Relaxed structures: Ti5Pd3

One point defect at a time was put into Ti5Pd3: Pd-on-Ti antisite (site 2 of 3); Pd-on-Ti antisite (site 3 of 3); Pd vacancy (site 2 of 2). The perfect cell has 32 atoms. Its lattice was held, and the atoms relaxed.

Ti5Pd3 (P4/mmm), relaxed in r2SCAN+SOC:
{"group": "P4/mmm", "cell": {"a": 2.922, "c": 14.832}, "sites": [["Pd", "1b", 0, 0, 0.5], ["Pd", "2h", 0.5, 0.5, 0.127], ["Ti", "1a", 0, 0, 0], ["Ti", "2g", 0, 0, 0.2474], ["Ti", "2h", 0.5, 0.5, 0.3748]]}

A neutral Pd-on-Ti antisite (site 2 of 3) in Ti5Pd3 (P4/mmm), 32-atom cell, relaxed in r2SCAN:
{"group": "I4mm", "cell": {"a": 5.845, "c": 29.653}, "sites": [["Pd", "2a", 0, 0, 0.1279], ["Pd", "2a", 0, 0, 0.2545], ["Pd", "2a", 0, 0, 0.7462], ["Pd", "4b", 0, 0.5, 0.2511], ["Pd", "8c", 0.2479, 0.2479, 0.4368], ["Pd", "8c", 0.2491, 0.2491, 0.0618], ["Ti", "2a", 0, 0, 0.3743], ["Ti", "2a", 0, 0, 0.5014], ["Ti", "2a", 0, 0, 0.6241], ["Ti", "2a", 0, 0, 0.8781], ["Ti", "2a", 0, 0, 0.9993], ["Ti", "4b", 0, 0.5, 0.1213], ["Ti", "4b", 0, 0.5, 0.3764], ["Ti", "4b", 0, 0.5, 0.4991], ["Ti", "8c", 0.2463, 0.2463, 0.8127], ["Ti", "8c", 0.2496, 0.2496, 0.6883]]}

A neutral Pd-on-Ti antisite (site 2 of 3) in Ti5Pd3 (P4/mmm), 32-atom cell, relaxed in PBEsol:
{"group": "I4mm", "cell": {"a": 5.786, "c": 29.529}, "sites": [["Pd", "2a", 0, 0, 0.127], ["Pd", "2a", 0, 0, 0.2541], ["Pd", "2a", 0, 0, 0.7473], ["Pd", "4b", 0, 0.5, 0.2513], ["Pd", "8c", 0.2481, 0.2481, 0.4366], ["Pd", "8c", 0.2499, 0.2499, 0.062], ["Ti", "2a", 0, 0, 0.3742], ["Ti", "2a", 0, 0, 0.5007], ["Ti", "2a", 0, 0, 0.6245], ["Ti", "2a", 0, 0, 0.8778], ["Ti", "2a", 0, 0, 0.9994], ["Ti", "4b", 0, 0.5, 0.1215], ["Ti", "4b", 0, 0.5, 0.3762], ["Ti", "4b", 0, 0.5, 0.4991], ["Ti", "8c", 0.2466, 0.2466, 0.8127], ["Ti", "8c", 0.2498, 0.2498, 0.6884]]}

A neutral Pd-on-Ti antisite (site 2 of 3) in Ti5Pd3 (P4/mmm), 32-atom cell, relaxed in r2SCAN+SOC:
{"group": "I4mm", "cell": {"a": 5.844, "c": 29.664}, "sites": [["Pd", "2a", 0, 0, 0.1278], ["Pd", "2a", 0, 0, 0.2545], ["Pd", "2a", 0, 0, 0.7461], ["Pd", "4b", 0, 0.5, 0.2511], ["Pd", "8c", 0.2479, 0.2479, 0.4368], ["Pd", "8c", 0.2491, 0.2491, 0.0618], ["Ti", "2a", 0, 0, 0.3743], ["Ti", "2a", 0, 0, 0.5014], ["Ti", "2a", 0, 0, 0.6242], ["Ti", "2a", 0, 0, 0.8781], ["Ti", "2a", 0, 0, 0.9992], ["Ti", "4b", 0, 0.5, 0.1213], ["Ti", "4b", 0, 0.5, 0.3764], ["Ti", "4b", 0, 0.5, 0.4991], ["Ti", "8c", 0.2463, 0.2463, 0.8127], ["Ti", "8c", 0.2497, 0.2497, 0.6883]]}

A neutral Pd-on-Ti antisite (site 3 of 3) in Ti5Pd3 (P4/mmm), 32-atom cell, relaxed in r2SCAN:
{"group": "I4mm", "cell": {"a": 5.845, "c": 29.653}, "sites": [["Pd", "2a", 0, 0, 0.1914], ["Pd", "2a", 0, 0, 0.3077], ["Pd", "2a", 0, 0, 0.4355], ["Pd", "2a", 0, 0, 0.6846], ["Pd", "2a", 0, 0, 0.8153], ["Pd", "4b", 0, 0.5, 0.1859], ["Pd", "4b", 0, 0.5, 0.3137], ["Pd", "8c", 0.2493, 0.2493, 0.5014], ["Ti", "2a", 0, 0, 0.0596], ["Ti", "2a", 0, 0, 0.5644], ["Ti", "2a", 0, 0, 0.9367], ["Ti", "4b", 0, 0.5, 0.0626], ["Ti", "4b", 0, 0.5, 0.4397], ["Ti", "8c", 0.2445, 0.2445, 0.7497], ["Ti", "8c", 0.2464, 0.2464, 0.126], ["Ti", "8c", 0.2494, 0.2494, 0.3731]]}

A neutral Pd-on-Ti antisite (site 3 of 3) in Ti5Pd3 (P4/mmm), 32-atom cell, relaxed in PBEsol:
{"group": "I4mm", "cell": {"a": 5.786, "c": 29.529}, "sites": [["Pd", "2a", 0, 0, 0.1894], ["Pd", "2a", 0, 0, 0.3093], ["Pd", "2a", 0, 0, 0.4364], ["Pd", "2a", 0, 0, 0.6853], ["Pd", "2a", 0, 0, 0.8146], ["Pd", "4b", 0, 0.5, 0.1859], ["Pd", "4b", 0, 0.5, 0.3133], ["Pd", "8c", 0.2499, 0.2499, 0.5014], ["Ti", "2a", 0, 0, 0.0603], ["Ti", "2a", 0, 0, 0.5641], ["Ti", "2a", 0, 0, 0.9365], ["Ti", "4b", 0, 0.5, 0.0627], ["Ti", "4b", 0, 0.5, 0.4399], ["Ti", "8c", 0.2464, 0.2464, 0.7497], ["Ti", "8c", 0.2475, 0.2475, 0.1258], ["Ti", "8c", 0.2493, 0.2493, 0.3733]]}

A neutral Pd-on-Ti antisite (site 3 of 3) in Ti5Pd3 (P4/mmm), 32-atom cell, relaxed in r2SCAN+SOC:
{"group": "I4mm", "cell": {"a": 5.844, "c": 29.664}, "sites": [["Pd", "2a", 0, 0, 0.1914], ["Pd", "2a", 0, 0, 0.3077], ["Pd", "2a", 0, 0, 0.4355], ["Pd", "2a", 0, 0, 0.6846], ["Pd", "2a", 0, 0, 0.8153], ["Pd", "4b", 0, 0.5, 0.186], ["Pd", "4b", 0, 0.5, 0.3137], ["Pd", "8c", 0.2493, 0.2493, 0.5014], ["Ti", "2a", 0, 0, 0.0596], ["Ti", "2a", 0, 0, 0.5644], ["Ti", "2a", 0, 0, 0.9367], ["Ti", "4b", 0, 0.5, 0.0626], ["Ti", "4b", 0, 0.5, 0.4397], ["Ti", "8c", 0.2445, 0.2445, 0.7497], ["Ti", "8c", 0.2464, 0.2464, 0.126], ["Ti", "8c", 0.2494, 0.2494, 0.3731]]}

A neutral Pd vacancy (site 2 of 2) in Ti5Pd3 (P4/mmm), 32-atom cell, relaxed in r2SCAN:
{"group": "I4mm", "cell": {"a": 5.845, "c": 29.653}, "sites": [["Pd", "2a", 0, 0, 0.1934], ["Pd", "2a", 0, 0, 0.6863], ["Pd", "2a", 0, 0, 0.815], ["Pd", "4b", 0, 0.5, 0.1862], ["Pd", "4b", 0, 0.5, 0.3135], ["Pd", "8c", 0.2497, 0.2497, 0.9994], ["Ti", "2a", 0, 0, 0.0611], ["Ti", "2a", 0, 0, 0.4373], ["Ti", "2a", 0, 0, 0.5633], ["Ti", "2a", 0, 0, 0.9343], ["Ti", "4b", 0, 0.5, 0.0627], ["Ti", "4b", 0, 0.5, 0.4361], ["Ti", "8c", 0.2438, 0.2438, 0.3722], ["Ti", "8c", 0.2466, 0.2466, 0.7513], ["Ti", "8c", 0.2473, 0.2473, 0.1268]]}

A neutral Pd vacancy (site 2 of 2) in Ti5Pd3 (P4/mmm), 32-atom cell, relaxed in PBEsol:
{"group": "I4mm", "cell": {"a": 5.786, "c": 29.529}, "sites": [["Pd", "2a", 0, 0, 0.1921], ["Pd", "2a", 0, 0, 0.6871], ["Pd", "2a", 0, 0, 0.8151], ["Pd", "4b", 0, 0.5, 0.1866], ["Pd", "4b", 0, 0.5, 0.3136], ["Pd", "8c", 0.2493, 0.2493, 0.9994], ["Ti", "2a", 0, 0, 0.0614], ["Ti", "2a", 0, 0, 0.4375], ["Ti", "2a", 0, 0, 0.563], ["Ti", "2a", 0, 0, 0.934], ["Ti", "4b", 0, 0.5, 0.0626], ["Ti", "4b", 0, 0.5, 0.4361], ["Ti", "8c", 0.2432, 0.2432, 0.3722], ["Ti", "8c", 0.2476, 0.2476, 0.7514], ["Ti", "8c", 0.2479, 0.2479, 0.1267]]}

A neutral Pd vacancy (site 2 of 2) in Ti5Pd3 (P4/mmm), 32-atom cell, relaxed in r2SCAN+SOC:
{"group": "I4mm", "cell": {"a": 5.844, "c": 29.664}, "sites": [["Pd", "2a", 0, 0, 0.1935], ["Pd", "2a", 0, 0, 0.6863], ["Pd", "2a", 0, 0, 0.815], ["Pd", "4b", 0, 0.5, 0.1863], ["Pd", "4b", 0, 0.5, 0.3134], ["Pd", "8c", 0.2497, 0.2497, 0.9994], ["Ti", "2a", 0, 0, 0.0611], ["Ti", "2a", 0, 0, 0.4373], ["Ti", "2a", 0, 0, 0.5633], ["Ti", "2a", 0, 0, 0.9344], ["Ti", "4b", 0, 0.5, 0.0627], ["Ti", "4b", 0, 0.5, 0.4361], ["Ti", "8c", 0.2438, 0.2438, 0.3722], ["Ti", "8c", 0.2466, 0.2466, 0.7513], ["Ti", "8c", 0.2472, 0.2472, 0.1268]]}
